Relaxed structures: Cu2CdSnSe4

Biaxial strain was applied to Cu2CdSnSe4 in the (001) plane. Positive strain is tensile. The atoms and the rest of the lattice relaxed, so that the only stress is the imposed one.

Cu2CdSnSe4 (I-42m), -0.8% biaxial strain in the (001) plane, relaxed in PBEsol (our DFT code):
{"group": "I-42m", "cell": {"a": 5.758, "c": 11.521}, "sites": [["Cd", "2a", 0, 0, 0], ["Cu", "4d", 0, 0.5, 0.25], ["Se", "8i", 0.2464, 0.2464, 0.3581], ["Sn", "2b", 0, 0, 0.5]]}

Cu2CdSnSe4 (I-42m), -0.8% biaxial strain in the (001) plane, relaxed in r2SCAN (our DFT code):
{"group": "I-42m", "cell": {"a": 5.805, "c": 11.593}, "sites": [["Cd", "2a", 0, 0, 0], ["Cu", "4d", 0, 0.5, 0.25], ["Se", "8i", 0.2444, 0.2444, 0.3599], ["Sn", "2b", 0, 0, 0.5]]}

Cu2CdSnSe4 (I-42m), -1.6% biaxial strain in the (001) plane, relaxed in PBEsol (our DFT code):
{"group": "I-42m", "cell": {"a": 5.711, "c": 11.643}, "sites": [["Cd", "2a", 0, 0, 0], ["Cu", "4d", 0, 0.5, 0.25], ["Se", "8i", 0.2466, 0.2466, 0.3585], ["Sn", "2b", 0, 0, 0.5]]}

Cu2CdSnSe4 (I-42m), -1.6% biaxial strain in the (001) plane, relaxed in r2SCAN (our DFT code):
{"group": "I-42m", "cell": {"a": 5.758, "c": 11.714}, "sites": [["Cd", "2a", 0, 0, 0], ["Cu", "4d", 0, 0.5, 0.25], ["Se", "8i", 0.2446, 0.2446, 0.3602], ["Sn", "2b", 0, 0, 0.5]]}

Cu2CdSnSe4 (I-42m), -2.4% biaxial strain in the (001) plane, relaxed in PBEsol (our DFT code):
{"group": "I-42m", "cell": {"a": 5.665, "c": 11.765}, "sites": [["Cd", "2a", 0, 0, 0], ["Cu", "4d", 0, 0.5, 0.25], ["Se", "8i", 0.2468, 0.2468, 0.3588], ["Sn", "2b", 0, 0, 0.5]]}

Cu2CdSnSe4 (I-42m), -2.4% biaxial strain in the (001) plane, relaxed in r2SCAN (our DFT code):
{"group": "I-42m", "cell": {"a": 5.711, "c": 11.834}, "sites": [["Cd", "2a", 0, 0, 0], ["Cu", "4d", 0, 0.5, 0.25], ["Se", "8i", 0.2449, 0.2449, 0.3604], ["Sn", "2b", 0, 0, 0.5]]}

Cu2CdSnSe4 (I-42m), -2.4% biaxial strain in the (001) plane, relaxed in PBE+D3(BJ) (CP2K):
{"group": "I-42m", "cell": {"a": 5.718, "c": 11.874}, "sites": [["Cd", "2a", 0, 0, 0], ["Cu", "4d", 0, 0.5, 0.25], ["Se", "8i", 0.2471, 0.2471, 0.359], ["Sn", "2b", 0, 0, 0.5]]}

Cu2CdSnSe4 (I-42m), -2.4% biaxial strain in the (001) plane, other dimensions held, relaxed in PBEsol (our DFT code):
{"group": "I-42m", "cell": {"a": 5.665, "c": 11.397}, "sites": [["Cd", "2a", 0, 0, 0], ["Cu", "4d", 0, 0.5, 0.25], ["Se", "8i", 0.247, 0.247, 0.3579], ["Sn", "2b", 0, 0, 0.5]]}

Cu2CdSnSe4 (I-42m), -2.4% biaxial strain in the (001) plane, other dimensions held, relaxed in r2SCAN (our DFT code):
{"group": "I-42m", "cell": {"a": 5.711, "c": 11.471}, "sites": [["Cd", "2a", 0, 0, 0], ["Cu", "4d", 0, 0.5, 0.25], ["Se", "8i", 0.245, 0.245, 0.3594], ["Sn", "2b", 0, 0, 0.5]]}
